Crystal record: CaYPd2Sn2 (P-3m1)

CaYPd2Sn2 was derived from CaYCu2Sn2 (P-3m1) by replacing Cu by Pd.

Method
r2SCAN: meta-GGA DFT, gave the structure
HSE06: hybrid DFT, relaxed for itself
PBEsol: plane-wave DFT, relaxed for itself
PET-MAD-S 1.6: machine-learned potential, relaxed for itself

Computing times, on virtual CPUs of a shared AMD EPYC server
Method | k-points | One run
r2SCAN | 10×10×6 | 64 s on 1 CPU
PBEsol | 10×10×6 | 38 s on 1 CPU
r2SCAN+D3(BJ) | 10×10×6 | 2 min on 1 CPU
HSE06 | 8×8×5 | 42 s on 6 CPUs
PET-MAD-S 1.6 | n/a | under 1 s on 1 CPU
One run is the wall time to compute the 6-atom cell from scratch, at fixed geometry with those k-points, plus any analysis of its bands, orbitals and charges, which differs between methods.

HSE06 tends to make a metal's bands too wide and its moments too large, so a GGA is often nearer to measurement. The density of states is a broadened average over interpolated bands, and can be 20% or more from the value at the Fermi level itself.

Structure
{"space_group": "P-3m1 (No. 164)", "abc_angstrom": [4.706, 4.706, 7.149], "angles": [90, 90, 120], "sites": [["Ca", "1a", 0, 0, 0], ["Pd", "2d", 0.3333, 0.6667, 0.2937], ["Y", "1b", 0, 0, 0.5], ["Sn", "2d", 0.6667, 0.3333, 0.2732]]}

Stability
At 0 K, PBEsol finds no imaginary vibration at the zone centre, though PET-MAD-S 1.6 finds it unstable, with imaginary vibration in a supercell of 48 atoms (down to 40i cm⁻¹).

Properties
Property | r2SCAN | HSE06 | PBEsol | PET-MAD-S 1.6
Formation energy (eV/atom) | −0.885 | −0.971 | −0.875 | −0.878
Volume per atom (Å³) | 22.85 | 22.87 | 21.91 | 22.56
Bulk modulus (GPa) | n/a | n/a | 63 | 60
Density of states at E_F (states/eV per atom) | 0.46 | 0.39 | 0.45 | n/a
Shear modulus (GPa) | n/a | n/a | 36 | 34
Debye temperature from elasticity (K) | n/a | n/a | 264 | 258
Highest phonon at Γ (cm⁻¹) | n/a | 196 | 205 | 207

It has no band gap in r2SCAN, and the states at the Fermi level are mainly Sn p, Pd d and Y d. It has none in HSE06 either.